Relaxed structures: Sn7Si5

The amount of Al in Sn7Si5 was varied, by putting it in place of one Sn atom (site 6 of 7) in cells of 36 and 12 atoms. In each cell the atoms and the lattice relaxed.

Al substituting for Sn (site 6 of 7) in Sn7Si5 (P3m1), 4.76% Al, relaxed in PBEsol (VASP):
{"group": "P31m", "cell": {"a": 7.305, "c": 21.522}, "sites": [["Al", "1a", 0, 0, 0.5114], ["Si", "1a", 0, 0, 0.0008], ["Si", "1a", 0, 0, 0.1916], ["Si", "1a", 0, 0, 0.3016], ["Si", "2b", "1/3", "2/3", 0.0005], ["Si", "2b", "1/3", "2/3", 0.1928], ["Si", "2b", "1/3", "2/3", 0.3032], ["Si", "3c", 0, 0.3324, 0.3331], ["Si", "3c", 0, 0.3338, 0.0294], ["Sn", "1a", 0, 0, 0.6335], ["Sn", "1a", 0, 0, 0.88], ["Sn", "2b", "1/3", "2/3", 0.5056], ["Sn", "2b", "1/3", "2/3", 0.6356], ["Sn", "2b", "1/3", "2/3", 0.8797], ["Sn", "3c", 0, 0.3116, 0.4535], ["Sn", "3c", 0, 0.3305, 0.6929], ["Sn", "3c", 0, 0.3331, 0.822], ["Sn", "3c", 0, 0.3339, 0.1511]]}

Al substituting for Sn (site 6 of 7) in Sn7Si5 (P3m1), 14.3% Al, relaxed in PBEsol (VASP):
12
Lattice="2.0826 0 3.6072 2.0826 0 -3.6072 0 21.5735 0" pbc="T T T"
Sn 0 2.584 0
Sn 0 7.988 0
Al 0 10.644 0
Si 0 15.017 0
Si 0 17.39 0
Si 0 21.562 0
Sn 2.083 3.874 1.202
Sn 2.083 6.652 1.202
Sn 2.083 11.745 1.202
Si 2.083 14.333 1.202
Sn 2.083 18.305 1.202
Si 2.083 20.92 1.202
